Relaxed structures from a DFT study of F on Te's site in Te (P3121)

They can include metastable forms and reference structures, such as a clean host or a free molecule. Learned potentials proposed many of the starting structures, and made any amorphous part.

A periodic cell (FTe53, charge +1), relaxed in r2SCAN+rVV10 with forces of up to 0.11 eV/Å left:
54
Lattice="-13.4167 0 0 -6.7084 -11.6192 0 -6.7084 3.8731 11.8911" pbc="T T T"
Te -13.972 -8.83 0.011
Te -11.758 -4.963 0.03
Te -5.073 -1.046 0.005
Te -16.222 -5.014 0.107
Te -9.552 -0.998 0.064
Te -7.721 -7.752 1.953
Te -16.645 -7.674 1.978
Te -12.182 -7.748 1.989
Te -14.445 -3.865 2.013
Te -9.943 -3.896 2.001
Te -5.522 -3.84 1.975
Te -7.694 0.027 2.002
Te -3.267 0.029 2.007
F -13.018 0.211 2.713
Te -18.453 -6.651 3.915
Te -13.955 -6.713 3.934
Te -9.462 -6.705 3.908
Te -7.256 -2.803 3.945
Te -9.476 1.036 3.92
Te -11.681 -2.873 3.953
Te -16.23 -2.818 3.954
Te -5.024 1.061 3.951
Te -14.155 1.152 4.065
Te -22.877 -8.851 5.933
Te -18.523 -8.801 5.894
Te -14.011 -8.84 5.92
Te -11.748 -4.92 5.944
Te -14.096 -0.983 5.898
Te -9.488 -1.011 5.949
Te -16.254 -4.951 5.955
Te -20.699 -4.931 5.952
Te -18.477 -1.054 5.98
Te -12.213 -7.777 7.886
Te -16.715 -7.733 7.876
Te -18.904 -3.863 7.932
Te -14.484 -3.856 7.921
Te -9.925 -3.845 7.929
Te -7.643 0.011 7.884
Te -12.273 0.068 7.946
Te -21.096 -7.75 7.962
Te -16.64 0.006 7.97
Te -14.055 -6.837 9.832
Te -22.877 -6.73 9.905
Te -18.451 -6.697 9.871
Te -20.662 -2.846 9.888
Te -16.216 -2.825 9.882
Te -11.711 -2.78 9.87
Te -18.42 1.012 9.9
Te -9.538 1.037 9.857
Te -14.02 1.102 9.919
Te -7.663 2.547 11.475
Te -16.243 -4.953 11.876
Te -25.122 -4.832 11.874
Te -14.016 -1.04 11.884

A periodic cell (FTe53, charge -1), relaxed in r2SCAN+rVV10 with forces of up to 0.10 eV/Å left:
54
Lattice="-13.4167 0 0 -6.7084 -11.6192 0 -6.7084 3.8731 11.8911" pbc="T T T"
Te -11.806 -4.911 0.013
Te -9.554 -1.04 0.024
Te -13.866 -1.055 0.09
Te -7.729 -7.768 1.94
Te -16.711 -7.745 1.936
Te -14.439 -3.791 1.942
Te -3.055 -0.024 1.913
Te -12.213 -7.753 1.969
Te -10.004 -3.876 2
Te -5.498 -3.851 1.97
Te -7.667 -0.015 1.958
F -12.681 0.365 2.937
Te -18.455 -6.726 3.893
Te -13.972 -6.719 3.914
Te -9.481 -6.744 3.898
Te -11.755 -2.887 3.948
Te -16.223 -2.78 3.887
Te -7.261 -2.826 3.936
Te -9.459 0.986 3.867
Te -4.949 0.996 3.875
Te -14.084 1.17 4.106
Te -22.935 -8.906 5.901
Te -14.036 -8.851 5.905
Te -18.479 -8.812 5.925
Te -11.802 -4.973 5.94
Te -20.72 -4.933 5.943
Te -16.268 -4.895 5.9
Te -9.54 -1.06 5.901
Te -18.467 -1.029 5.954
Te -14.072 -0.945 5.975
Te -21.122 -7.793 7.924
Te -12.271 -7.784 7.916
Te -16.634 -7.748 7.893
Te -18.934 -3.853 7.919
Te -10.003 -3.878 7.931
Te -14.522 -3.848 7.899
Te -7.789 0.013 7.905
Te -12.229 0.04 7.99
Te -16.748 0.069 7.987
Te -18.413 -6.741 9.843
Te -16.248 -2.796 9.847
Te -9.61 1.019 9.846
Te -22.891 -6.771 9.879
Te -11.797 -2.871 9.883
Te -20.701 -2.828 9.87
Te -14.047 1.094 9.929
Te -13.992 -6.801 9.96
Te -18.596 1.139 9.974
Te -11.8 -4.963 11.85
Te -9.567 -1.032 11.846
Te -20.707 -4.948 11.878
Te -16.248 -4.946 11.859
Te -14.028 -1.028 11.888
Te -11.689 2.802 11.864

A periodic cell (FTe53, net moment 1 μB), relaxed in r2SCAN+rVV10:
54
Lattice="-13.4167 0 0 -6.7084 -11.6192 0 -6.7084 3.8731 11.8911" pbc="T T T"
Te -13.989 -8.825 -0.001
Te -16.272 -4.963 0.006
Te -11.786 -4.932 0.014
Te -9.566 -1.022 0.046
Te -7.717 -7.755 1.946
Te -16.682 -7.718 1.963
Te -12.207 -7.748 1.98
Te -9.981 -3.888 1.994
Te -14.487 -3.846 1.962
Te -5.505 -3.849 1.978
Te -7.701 0.005 1.978
Te -3.185 0.024 1.987
F -12.874 0.277 2.792
Te -18.455 -6.696 3.91
Te -13.977 -6.722 3.925
Te -9.465 -6.718 3.899
Te -11.732 -2.881 3.937
Te -16.242 -2.807 3.922
Te -7.26 -2.817 3.942
Te -9.49 1.006 3.888
Te -4.998 1.036 3.93
Te -14.116 1.167 4.086
Te -22.882 -8.869 5.919
Te -18.493 -8.814 5.917
Te -14.031 -8.846 5.913
Te -20.704 -4.931 5.947
Te -16.263 -4.923 5.93
Te -11.784 -4.945 5.927
Te -14.067 -0.953 5.945
Te -9.535 -1.046 5.918
Te -18.458 -1.039 5.975
Te -16.665 -7.753 7.897
Te -12.234 -7.782 7.884
Te -18.916 -3.857 7.927
Te -9.973 -3.871 7.921
Te -14.502 -3.842 7.904
Te -7.76 0.012 7.905
Te -21.092 -7.771 7.95
Te -16.677 0.037 7.976
Te -12.218 0.046 7.972
Te -22.884 -6.755 9.891
Te -14 -6.801 9.887
Te -18.421 -6.719 9.863
Te -20.688 -2.842 9.876
Te -16.227 -2.808 9.866
Te -11.758 -2.841 9.873
Te -9.573 1.03 9.868
Te -18.495 1.074 9.917
Te -14.01 1.087 9.92
Te -7.34 2.739 11.752
Te -25.162 -4.905 11.874
Te -16.238 -4.94 11.871
Te -14.012 -1.037 11.889
Te -11.726 2.817 11.889

A periodic cell (FTe53, charge +1), relaxed in r2SCAN+rVV10 with forces of up to 0.14 eV/Å left:
54
Lattice="-13.4167 0 0 -6.7084 -11.6192 0 -6.7084 3.8731 11.8911" pbc="T T T"
Te -18.402 -8.759 0.026
Te -13.994 -8.844 0.031
Te -7.317 -4.924 0.034
Te -5.048 -1.076 0.022
Te -11.789 -4.986 0.05
Te -16.205 -4.926 0.057
Te -9.532 -1.04 0.079
F -12.942 -0.325 1.204
Te -12.207 -7.773 2.004
Te -7.731 -7.758 1.967
Te -16.638 -7.705 2.003
Te -14.434 -3.858 2.037
Te -9.967 -3.933 2.026
Te -5.512 -3.862 2.001
Te -7.694 -0.007 2.019
Te -3.272 0.002 2.005
Te -18.436 -6.675 3.933
Te -9.484 -6.641 3.857
Te -9.498 0.989 3.935
Te -13.956 -6.738 3.965
Te -11.705 -2.916 3.989
Te -16.235 -2.812 3.965
Te -7.255 -2.825 3.971
Te -5.061 1.02 3.96
Te -14.315 1.261 4.361
Te -14.032 -8.871 5.946
Te -22.937 -8.834 5.956
Te -18.464 -8.776 5.968
Te -11.765 -4.972 5.982
Te -20.706 -4.937 5.976
Te -16.248 -4.934 5.96
Te -18.482 -1.09 5.988
Te -9.494 -1.052 5.984
Te -14.099 -0.956 6.031
Te -12.209 -7.828 7.905
Te -16.668 -7.737 7.912
Te -14.484 -3.864 7.94
Te -7.688 0.011 7.936
Te -21.075 -7.755 8.007
Te -18.915 -3.878 7.954
Te -9.943 -3.881 7.975
Te -16.691 -0.01 7.985
Te -12.261 0.039 8.003
Te -22.895 -6.764 9.945
Te -14.006 -6.819 9.941
Te -18.46 -6.717 9.881
Te -20.68 -2.847 9.908
Te -16.221 -2.815 9.887
Te -11.722 -2.833 9.915
Te -9.479 1.071 9.902
Te -18.477 1.026 9.959
Te -14.033 1.083 9.958
Te -7.439 2.665 11.77
Te -16.229 -4.961 11.875

A periodic cell (FTe53, charge +1), relaxed in r2SCAN+rVV10 with forces of up to 0.12 eV/Å left:
54
Lattice="-13.4167 0 0 -6.7084 -11.6192 0 -6.7084 3.8731 11.8911" pbc="T T T"
Te -13.949 -8.814 0.001
Te -11.738 -4.949 0.024
Te -16.203 -5.004 0.1
Te -9.535 -0.99 0.052
Te -7.701 -7.752 1.936
Te -16.612 -7.666 1.969
Te -12.161 -7.732 1.98
Te -9.92 -3.882 1.992
Te -14.432 -3.848 2.005
Te -5.505 -3.831 1.965
Te -7.68 0.038 1.989
Te -3.259 0.038 2.001
F -13.112 0.126 2.659
Te -13.931 -6.693 3.924
Te -9.432 -6.704 3.894
Te -18.425 -6.642 3.906
Te -11.657 -2.861 3.944
Te -16.219 -2.803 3.945
Te -7.235 -2.792 3.937
Te -9.466 1.046 3.905
Te -5.016 1.073 3.944
Te -14.154 1.135 4.044
Te -22.84 -8.845 5.918
Te -18.495 -8.794 5.882
Te -13.989 -8.82 5.916
Te -20.673 -4.919 5.941
Te -16.234 -4.938 5.945
Te -11.714 -4.907 5.935
Te -14.094 -0.996 5.886
Te -9.465 -0.999 5.939
Te -18.458 -1.039 5.972
Te -12.193 -7.768 7.882
Te -21.062 -7.742 7.947
Te -16.698 -7.729 7.864
Te -18.879 -3.847 7.921
Te -14.465 -3.848 7.914
Te -9.888 -3.835 7.919
Te -7.629 0.026 7.878
Te -12.264 0.064 7.93
Te -16.617 0.02 7.962
Te -14.034 -6.828 9.827
Te -22.85 -6.723 9.89
Te -18.434 -6.691 9.86
Te -20.636 -2.829 9.878
Te -16.198 -2.819 9.874
Te -11.678 -2.776 9.862
Te -18.403 1.021 9.893
Te -14.002 1.103 9.906
Te -9.524 1.051 9.851
Te -7.659 2.558 11.477
Te -16.23 -4.951 11.867
Te -25.086 -4.826 11.865
Te -13.998 -1.035 11.874
Te -11.776 2.832 11.884

A periodic cell (FTe53, net moment 1 μB), relaxed in r2SCAN+rVV10 with forces of up to 0.13 eV/Å left:
54
Lattice="-13.4167 0 0 -6.7084 -11.6192 0 -6.7084 3.8731 11.8911" pbc="T T T"
Te -18.469 -8.804 0.019
Te -13.997 -8.85 0.018
Te -16.275 -4.992 0.028
Te -11.787 -4.961 0.031
Te -7.307 -4.92 0.017
Te -5.011 -1.071 0.025
Te -9.572 -1.048 0.077
Te -12.209 -7.773 1.995
Te -16.685 -7.741 1.992
Te -7.732 -7.746 1.973
Te -14.487 -3.876 1.984
Te -9.987 -3.915 2.011
Te -5.508 -3.866 1.998
Te -7.706 -0.018 2.012
Te -3.178 0.012 2.003
F -12.784 0.475 2.783
Te -13.975 -6.759 3.949
Te -18.452 -6.701 3.937
Te -9.486 -6.718 3.925
Te -16.234 -2.825 3.942
Te -9.491 0.985 3.927
Te -4.993 1.017 3.948
Te -11.73 -2.92 3.96
Te -7.263 -2.838 3.962
Te -14.108 1.209 4.095
Te -22.905 -8.879 5.943
Te -14.037 -8.884 5.939
Te -18.492 -8.808 5.947
Te -9.534 -1.074 5.95
Te -14.041 -0.926 5.939
Te -11.799 -4.986 5.962
Te -20.709 -4.949 5.97
Te -16.254 -4.935 5.954
Te -18.462 -1.062 5.993
Te -16.652 -7.762 7.933
Te -12.236 -7.806 7.913
Te -18.918 -3.88 7.948
Te -14.496 -3.851 7.923
Te -7.762 -0.014 7.937
Te -21.113 -7.786 7.977
Te -9.982 -3.908 7.951
Te -16.681 0.016 7.987
Te -12.214 0.043 7.989
Te -22.898 -6.775 9.926
Te -13.998 -6.822 9.92
Te -18.419 -6.733 9.89
Te -20.693 -2.865 9.898
Te -11.76 -2.88 9.907
Te -16.227 -2.814 9.879
Te -9.568 1.004 9.899
Te -18.49 1.05 9.939
Te -14.007 1.075 9.935
Te -7.316 2.726 11.794
Te -16.241 -4.942 11.889

A periodic cell (FTe53, net moment 1 μB), relaxed in r2SCAN+rVV10 with forces of up to 0.15 eV/Å left:
54
Lattice="-13.4167 0 0 -6.7084 -11.6192 0 -6.7084 3.8731 11.8911" pbc="T T T"
Te -18.47 -8.752 0.034
Te -14.011 -8.832 0.041
Te -9.556 -8.843 0.032
Te -7.331 -4.92 0.041
Te -5.037 -1.061 0.043
Te -11.789 -4.952 0.055
Te -16.242 -4.922 0.061
Te -9.555 -1.019 0.102
F -12.891 -0.398 1.172
Te -12.213 -7.766 2.012
Te -7.77 -7.777 2.02
Te -16.703 -7.723 2.012
Te -14.46 -3.872 2.039
Te -9.991 -3.899 2.033
Te -5.531 -3.869 2.017
Te -7.704 0.005 2.033
Te -3.196 -0.005 2.031
Te -9.514 1 3.945
Te -18.49 -6.72 3.957
Te -13.976 -6.747 3.973
Te -9.529 -6.705 3.955
Te -11.744 -2.881 3.977
Te -16.253 -2.842 3.977
Te -7.276 -2.834 3.982
Te -5.006 1.023 3.967
Te -14.023 1.075 4.079
Te -18.576 -8.866 5.937
Te -14.023 -8.865 5.953
Te -22.987 -8.834 5.984
Te -16.292 -4.97 5.985
Te -20.74 -4.943 5.992
Te -11.81 -4.944 5.979
Te -18.47 -1.069 5.997
Te -14.074 -0.98 5.958
Te -9.521 -1.037 5.99
Te -16.744 -7.772 7.911
Te -12.189 -7.805 7.907
Te -7.72 0.021 7.947
Te -21.185 -7.761 7.986
Te -18.947 -3.879 7.968
Te -14.535 -3.89 7.962
Te -9.997 -3.868 7.975
Te -16.66 -0.001 7.974
Te -12.305 0.04 7.989
Te -14.015 -6.842 9.911
Te -18.466 -6.735 9.895
Te -20.709 -2.848 9.921
Te -16.249 -2.848 9.921
Te -11.772 -2.818 9.918
Te -18.463 1.03 9.941
Te -9.521 1.081 9.911
Te -22.935 -6.738 9.966
Te -14.052 1.088 9.959
Te -7.445 2.644 11.761

A periodic cell (FTe53, charge -1), relaxed in r2SCAN+rVV10 with forces of up to 0.15 eV/Å left:
54
Lattice="-13.4167 0 0 -6.7084 -11.6192 0 -6.7084 3.8731 11.8911" pbc="T T T"
Te -13.983 -8.8 0.042
Te -9.539 -8.837 0.045
Te -5.091 -8.71 0.006
Te -16.223 -4.87 0.048
Te -7.308 -4.91 0.042
Te -11.759 -4.917 0.061
Te -4.993 -1.02 0.06
Te -9.541 -0.976 0.151
F -12.926 -0.2 1.046
Te -7.722 -7.8 2.038
Te -16.734 -7.708 1.989
Te -12.168 -7.738 2.012
Te -14.454 -3.833 2.027
Te -5.514 -3.849 2.015
Te -7.632 0.035 2.042
Te -9.977 -3.879 2.062
Te -3.075 0.039 2.063
Te -13.834 1 3.882
Te -9.473 1.02 3.943
Te -9.494 -6.751 3.991
Te -18.516 -6.741 3.954
Te -13.957 -6.74 3.962
Te -16.244 -2.826 3.968
Te -11.743 -2.84 3.997
Te -7.263 -2.828 3.986
Te -4.936 1.059 3.971
Te -18.684 -8.934 5.869
Te -14.002 -8.856 5.943
Te -14.083 -0.954 5.895
Te -23.021 -8.815 6.028
Te -16.303 -4.972 5.984
Te -20.722 -4.949 5.991
Te -11.792 -4.945 5.967
Te -18.442 -1.023 5.995
Te -9.476 -0.999 5.999
Te -16.806 -7.787 7.881
Te -12.17 -7.756 7.9
Te -14.535 -3.873 7.943
Te -12.332 0.057 7.942
Te -21.187 -7.745 7.971
Te -18.936 -3.86 7.964
Te -9.987 -3.852 7.966
Te -16.631 0.023 7.981
Te -7.686 0.049 7.967
Te -14.053 -6.763 9.828
Te -18.453 -6.728 9.898
Te -20.684 -2.828 9.924
Te -16.235 -2.849 9.927
Te -11.759 -2.772 9.9
Te -18.428 1.054 9.941
Te -9.521 1.123 9.894
Te -22.898 -6.712 9.981
Te -14.045 1.112 9.952
Te -7.462 2.73 11.702

A periodic cell (FTe53, charge -1), relaxed in r2SCAN+rVV10:
54
Lattice="-13.4167 0 0 -6.7084 -11.6192 0 -6.7084 3.8731 11.8911" pbc="T T T"
Te -13.992 -8.794 0.03
Te -9.54 -8.828 0.037
Te -16.217 -4.853 0.05
Te -7.317 -4.899 0.042
Te -11.772 -4.896 0.056
Te -9.551 -0.959 0.133
Te -4.993 -0.997 0.066
F -12.875 -0.096 0.965
Te -7.731 -7.788 2.028
Te -16.739 -7.719 1.976
Te -12.179 -7.731 2
Te -14.443 -3.813 2.028
Te -9.994 -3.846 2.046
Te -5.523 -3.834 2.01
Te -7.663 0.05 2.036
Te -3.051 0.059 2.063
Te -18.514 -6.736 3.943
Te -13.966 -6.725 3.946
Te -13.815 0.977 3.856
Te -9.49 1.039 3.945
Te -9.499 -6.739 3.98
Te -16.24 -2.811 3.963
Te -11.749 -2.806 3.986
Te -7.269 -2.818 3.979
Te -4.927 1.06 3.963
Te -18.705 -8.925 5.859
Te -14.011 -8.837 5.918
Te -14.067 -0.951 5.892
Te -22.994 -8.823 6.006
Te -16.302 -4.955 5.972
Te -20.733 -4.938 5.986
Te -11.806 -4.915 5.958
Te -18.44 -1.017 5.993
Te -9.501 -0.982 5.992
Te -16.817 -7.778 7.862
Te -12.183 -7.743 7.874
Te -14.542 -3.846 7.931
Te -12.339 0.081 7.949
Te -21.211 -7.738 7.985
Te -18.945 -3.851 7.955
Te -10.008 -3.839 7.955
Te -16.634 0.038 7.98
Te -7.696 0.072 7.952
Te -14.058 -6.746 9.798
Te -18.448 -6.722 9.89
Te -20.694 -2.816 9.912
Te -16.241 -2.833 9.921
Te -11.769 -2.771 9.9
Te -18.438 1.076 9.934
Te -9.508 1.148 9.906
Te -22.935 -6.689 9.975
Te -14.045 1.117 9.955
Te -7.439 2.766 11.69
Te -11.813 -4.847 11.886

A periodic cell (FTe116, charge +1), relaxed in r2SCAN+rVV10:
117
Lattice="11.1806 11.6192 5.9455 -11.1806 11.6192 -5.9455 -6.7084 11.6192 11.8911" pbc="T T T"
Te -5.082 8.794 -1.99
Te -7.37 12.654 -2.021
Te -9.55 16.544 -1.979
Te -5.076 16.542 -1.986
Te -0.923 21.977 -0.361
Te -5.077 6.72 -0.018
Te -0.61 6.736 -0.003
Te -7.317 10.617 -0.033
Te -2.833 10.598 -0.013
Te -0.609 14.448 -0.001
Te -9.562 14.466 -0.018
Te -5.115 14.458 -0.04
Te -7.329 18.332 0.017
Te -11.784 18.351 0.004
Te -2.834 18.196 0.125
Te -5.528 11.632 1.947
Te -3.315 15.511 1.949
Te -1.042 3.883 1.95
Te 3.434 3.905 1.99
Te -3.294 7.737 1.973
Te 1.165 7.763 1.988
Te -1.054 11.625 1.978
Te 3.413 11.625 1.988
Te -12.169 15.485 1.974
Te -7.769 15.493 1.963
Te 1.173 15.489 1.98
Te -1.062 19.34 2.014
Te -14.419 19.364 1.983
Te -10.027 19.39 2.006
Te -5.551 19.367 2
Te 3.439 19.351 1.966
Te -3.288 23.251 1.992
F 0.279 23.4 2.628
Te -2.815 4.907 3.925
Te -7.308 12.676 3.93
Te 3.878 16.524 3.945
Te 1.653 20.422 3.911
Te -5.072 8.777 3.959
Te -0.611 8.796 3.967
Te 3.833 8.789 3.986
Te -2.836 12.653 3.966
Te 1.629 12.652 3.967
Te 6.098 12.662 3.964
Te -9.543 16.527 3.963
Te -0.612 16.513 3.966
Te -5.089 16.562 3.968
Te -11.819 20.419 3.983
Te -7.328 20.402 3.983
Te -2.851 20.404 3.978
Te -5.073 24.274 3.965
Te -0.774 24.377 4.042
Te -7.311 10.606 5.896
Te -9.539 14.455 5.943
Te -5.057 14.49 5.943
Te 3.874 14.468 5.933
Te 8.342 14.459 5.931
Te -11.789 18.326 5.937
Te -7.314 18.319 5.947
Te 1.624 18.398 5.901
Te -0.65 22.279 5.944
Te -2.757 26.033 5.894
Te -7.32 26.084 5.936
Te -2.834 10.599 5.959
Te 1.633 10.591 5.951
Te 6.082 10.605 5.956
Te -0.598 14.474 5.962
Te -2.836 18.346 5.954
Te -14.104 22.244 5.996
Te -9.542 22.214 5.953
Te -5.07 22.213 5.954
Te -5.517 11.605 7.87
Te 3.424 11.617 7.93
Te -7.753 15.476 7.936
Te -3.282 15.5 7.942
Te 1.203 15.533 7.918
Te 5.663 15.494 7.913
Te -5.532 19.333 7.944
Te -10.013 19.369 7.922
Te -1.043 19.389 7.921
Te 3.425 19.382 7.903
Te -7.755 23.247 7.929
Te -3.29 23.246 7.94
Te -12.281 23.253 7.923
Te 1.175 23.264 7.909
Te -9.993 27.132 7.921
Te -5.555 27.108 7.934
Te -1.065 11.631 7.956
Te -7.382 12.559 9.815
Te 1.642 12.649 9.916
Te -2.854 12.652 9.94
Te -9.546 16.527 9.908
Te 3.88 16.529 9.897
Te -0.574 16.561 9.914
Te -7.315 20.408 9.911
Te -2.84 20.39 9.915
Te 1.649 20.422 9.893
Te -9.549 24.282 9.901
Te -5.084 24.275 9.918
Te -0.605 24.285 9.9
Te -7.308 28.136 9.921
Te -2.807 28.11 9.882
Te -5.052 31.979 9.881
Te -5.068 16.505 9.953
Te -5.036 14.455 11.938
Te -0.592 14.491 11.89
Te -2.828 18.337 11.882
Te 6.113 18.33 11.893
Te 1.665 18.383 11.889
Te -5.077 22.211 11.898
Te -0.632 22.206 11.861
Te -2.83 26.072 11.884
Te -5.05 29.928 11.879
Te 3.527 19.358 13.838
Te 1.154 23.243 13.848
Te -1.081 19.405 13.902
Te -1.044 27.104 13.866
Te 1.7 20.398 15.923

A periodic cell (FTe116, charge -1), relaxed in r2SCAN+rVV10:
117
Lattice="11.1806 11.6192 5.9455 -11.1806 11.6192 -5.9455 -6.7084 11.6192 11.8911" pbc="T T T"
F -10.495 12.013 -2.95
Te -5.052 8.788 -1.974
Te -7.299 12.649 -2.035
Te -9.539 16.532 -1.979
Te -5.063 16.519 -1.983
Te -5.052 6.725 0.007
Te -0.582 6.735 0.009
Te -7.286 10.626 -0.032
Te -2.81 10.606 0.003
Te -5.09 14.436 -0.021
Te -9.549 14.469 0.003
Te -0.607 14.483 0.005
Te -11.763 18.346 0.016
Te -7.287 18.332 0.011
Te -2.824 18.354 -0.014
Te -0.389 22.297 0.127
Te -3.034 23.178 1.89
Te -1.023 3.881 1.974
Te 3.417 3.876 1.976
Te -3.267 7.751 1.995
Te 1.22 7.75 1.986
Te -5.509 11.628 1.97
Te -1.034 11.63 1.992
Te 3.45 11.626 1.99
Te -12.222 15.499 1.981
Te -7.728 15.492 1.976
Te -3.306 15.476 1.969
Te 1.18 15.501 1.982
Te -14.552 19.431 2.05
Te -10.011 19.385 2.007
Te -5.488 19.356 1.986
Te -1.01 19.395 1.964
Te 3.435 19.375 1.99
Te -2.814 4.922 3.944
Te -2.797 20.417 3.944
Te -4.95 24.222 3.904
Te -5.056 8.779 3.981
Te -0.57 8.775 3.977
Te 3.896 8.777 3.981
Te -2.821 12.646 3.977
Te 1.656 12.649 3.971
Te 6.157 12.637 3.978
Te -7.282 12.653 3.966
Te -9.52 16.534 3.956
Te -5.061 16.514 3.974
Te 3.893 16.52 3.961
Te -0.598 16.554 3.954
Te -11.801 20.441 3.988
Te -7.268 20.389 3.974
Te 1.667 20.427 3.95
Te -0.711 24.444 4.163
Te -9.511 14.481 5.95
Te -0.599 14.493 5.94
Te 3.898 14.461 5.947
Te 8.368 14.457 5.945
Te -11.772 18.356 5.943
Te -2.826 18.357 5.931
Te 1.646 18.391 5.92
Te -9.505 22.21 5.945
Te -5.027 22.23 5.927
Te -2.833 26.044 5.912
Te -7.302 26.085 5.939
Te -7.299 10.579 5.951
Te -2.814 10.582 5.965
Te 1.671 10.592 5.956
Te 6.212 10.58 5.952
Te -5.058 14.456 5.964
Te -7.292 18.333 5.959
Te -14.037 22.236 6
Te -0.63 22.298 6
Te -5.526 11.599 7.95
Te -1.042 11.624 7.947
Te 3.482 11.616 7.93
Te -7.737 15.498 7.938
Te 1.19 15.531 7.915
Te 5.685 15.487 7.926
Te -5.5 19.348 7.947
Te -9.984 19.371 7.928
Te -1.053 19.379 7.928
Te 3.429 19.382 7.927
Te -12.205 23.242 7.921
Te -7.721 23.243 7.927
Te -9.994 27.114 7.917
Te -5.565 27.124 7.943
Te -3.284 15.494 7.95
Te -3.287 23.264 7.954
Te 1.201 23.273 7.96
Te -2.834 12.634 9.941
Te 1.687 12.643 9.907
Te -9.53 16.526 9.916
Te -0.603 16.531 9.909
Te 3.896 16.521 9.908
Te -7.289 20.402 9.917
Te -2.819 20.398 9.925
Te 1.643 20.393 9.912
Te -9.522 24.277 9.904
Te -5.081 24.295 9.929
Te -0.582 24.288 9.946
Te -7.329 28.18 9.927
Te -2.831 28.171 9.89
Te -7.293 12.595 9.977
Te -5.07 16.481 9.955
Te -5.229 32.148 10.024
Te -5.091 14.414 11.908
Te -0.595 14.46 11.878
Te -2.8 18.347 11.918
Te 1.646 18.321 11.882
Te 6.13 18.357 11.93
Te -5.048 22.222 11.906
Te -0.559 22.229 11.921
Te -2.825 26.105 11.883
Te -5.091 30.006 11.91
Te -0.992 19.374 13.905
Te 3.393 19.373 13.893
Te 1.257 23.251 13.901
Te -1.031 27.105 13.872
Te 1.574 20.39 15.837

A periodic cell (FTe116, net moment 1 μB), relaxed in r2SCAN+rVV10:
117
Lattice="11.1806 11.6192 5.9455 -11.1806 11.6192 -5.9455 -6.7084 11.6192 11.8911" pbc="T T T"
F -10.696 11.908 -3.128
Te -5.073 8.789 -1.983
Te -7.353 12.642 -2.032
Te -9.546 16.539 -1.979
Te -5.09 16.522 -1.981
Te -0.585 22.168 -0.083
Te -5.069 6.718 -0.007
Te -0.597 6.734 0.003
Te -7.315 10.615 -0.036
Te -2.826 10.594 -0.005
Te -5.113 14.436 -0.025
Te -9.563 14.462 -0.012
Te -0.617 14.463 0.002
Te -11.774 18.345 0.011
Te -7.309 18.331 0.015
Te -2.849 18.298 0.02
Te -1.039 3.881 1.961
Te 3.432 3.895 1.985
Te -3.285 7.74 1.984
Te 1.196 7.753 1.987
Te -5.527 11.619 1.955
Te -1.05 11.622 1.985
Te 3.428 11.622 1.988
Te -12.201 15.496 1.984
Te -7.754 15.486 1.969
Te -3.321 15.472 1.963
Te 1.172 15.49 1.978
Te -14.498 19.383 2.008
Te -10.019 19.383 2.006
Te -5.518 19.357 1.992
Te -1.055 19.369 1.968
Te 3.429 19.357 1.975
Te -3.193 23.238 1.968
Te -2.819 4.919 3.934
Te -7.303 12.65 3.947
Te 1.652 20.412 3.927
Te -5.033 24.257 3.943
Te -5.071 8.77 3.968
Te -0.592 8.781 3.972
Te 3.872 8.779 3.98
Te -2.838 12.645 3.97
Te 1.64 12.648 3.968
Te 6.131 12.641 3.973
Te -9.538 16.526 3.957
Te -5.076 16.52 3.971
Te -0.611 16.525 3.955
Te 3.882 16.517 3.954
Te -11.812 20.426 3.985
Te -7.298 20.39 3.977
Te -2.835 20.409 3.953
Te -0.754 24.421 4.111
Te -7.31 10.579 5.928
Te -9.533 14.465 5.944
Te -0.604 14.477 5.944
Te 3.883 14.459 5.942
Te 8.349 14.458 5.933
Te -11.783 18.339 5.941
Te -2.838 18.348 5.932
Te 1.625 18.38 5.909
Te -9.527 22.208 5.949
Te -5.059 22.219 5.944
Te -2.808 26.047 5.915
Te -7.316 26.081 5.939
Te -2.823 10.582 5.956
Te 1.648 10.587 5.951
Te 6.152 10.588 5.959
Te -5.069 14.458 5.953
Te -7.306 18.323 5.951
Te -14.087 22.24 5.998
Te -0.65 22.29 5.973
Te -5.517 11.59 7.903
Te -1.057 11.623 7.948
Te 3.446 11.614 7.928
Te -7.758 15.491 7.926
Te -3.296 15.492 7.94
Te 1.187 15.528 7.912
Te 5.67 15.489 7.921
Te -5.518 19.341 7.943
Te -10.001 19.369 7.925
Te -1.058 19.378 7.921
Te 3.42 19.372 7.91
Te -12.254 23.245 7.922
Te -7.745 23.243 7.933
Te -3.3 23.253 7.949
Te 1.18 23.262 7.938
Te -10.012 27.117 7.92
Te -5.568 27.118 7.942
Te -7.321 12.567 9.904
Te -2.85 12.639 9.937
Te 1.659 12.642 9.912
Te -9.542 16.526 9.907
Te -5.082 16.493 9.943
Te -0.6 16.539 9.907
Te 3.879 16.521 9.9
Te -7.306 20.403 9.912
Te -2.834 20.398 9.918
Te 1.637 20.397 9.899
Te -9.544 24.275 9.906
Te -5.09 24.284 9.927
Te -0.602 24.28 9.925
Te -2.829 28.144 9.893
Te -7.335 28.158 9.924
Te -5.138 32.066 9.94
Te -5.054 14.45 11.924
Te -0.604 14.465 11.882
Te -2.817 18.343 11.899
Te 1.629 18.336 11.878
Te 6.114 18.336 11.908
Te -5.067 22.213 11.902
Te -0.595 22.207 11.892
Te -2.833 26.088 11.887
Te -5.08 29.967 11.889
Te -1.026 19.376 13.9
Te 3.402 19.363 13.886
Te 1.21 23.235 13.883
Te -1.041 27.101 13.871
Te 1.61 20.39 15.881
